Crystal record: Zr3NbMg2C2 (P3m1)

Zr3NbMg2C2 was built from Zr3VIn2C2 (P3m1) by replacing V by Nb, then replacing In by Mg.

Method
Our DFT code relaxed the cell in r2SCAN, with our DFT code's soft PAW datasets, plane waves to 500 eV, Gaussian smearing of 0.1 eV. A copy was also relaxed with the hybrid HSE06 (our DFT code), PBEsol (our DFT code) and the machine-learned potential MACE-MPA-0.

Computing times, on virtual CPUs of a shared AMD EPYC server
Method | k-points | One run
r2SCAN (our DFT code) | 14×14×3 | 1.7 min on 1 CPU
PBEsol (our DFT code) | 14×14×3 | 57 s on 1 CPU
LAK (VASP) | 14×14×3 | not given
HSE12 (our DFT code) | 11×11×3 | 2.5 min on 6 CPUs
HSE06 (our DFT code) | 11×11×3 | 2.4 min on 6 CPUs
MACE-MPA-0 | n/a | under 1 s on 1 CPU
One run is the wall time to compute the 8-atom cell from scratch, at fixed geometry with those k-points, plus any analysis of its bands, orbitals and charges, which differs between methods.

r2SCAN: This metal's shear constants change too much with the k-mesh or smearing to give. The formation energy's elemental references include diamond-cubic C. HSE06 tends to make a metal's bands too wide and its moments too large, so a GGA is often nearer to measurement. The density of states is a broadened average over interpolated bands, and can be 20% or more from the value at the Fermi level itself.

Properties
Formation energy (eV/atom): r2SCAN gives −0.500, HSE06 gives −0.508, PBEsol gives −0.448, MACE-MPA-0 gives −0.441
Volume per atom (Å³): r2SCAN gives 18.31, HSE06 gives 18.14, PBEsol gives 17.85, MACE-MPA-0 gives 18.19
Bulk modulus (GPa): r2SCAN gives 100, HSE06 gives 103, PBEsol gives 96
Density of states at E_F (states/eV per atom): r2SCAN gives 0.78, HSE06 gives 0.57, PBEsol gives 0.89
Shear modulus (GPa): HSE06 gives 51
Debye temperature from elasticity (K): HSE06 gives 404

It has no band gap in r2SCAN. It has none in HSE12 or HSE06 either.

Stability
At 0 K, PBEsol finds no imaginary vibration at the zone centre, though MACE-MPA-0 finds almost no stiffness against one strain.

Structure
The crystal is trigonal (P3m1). Its primitive cell in extended XYZ format, in Å:
8
Lattice="3.2929 0 0 -1.6465 2.8518 0 0 0 15.5964" pbc="T T T"
C 1.646 0.951 6.75
C 1.646 0.951 14.359
Nb 0 1.901 13.25
Zr 0 0 0.043
Zr 0 0 5.493
Zr 0 1.901 8.008
Mg 0 0 10.725
Mg 0 1.901 2.767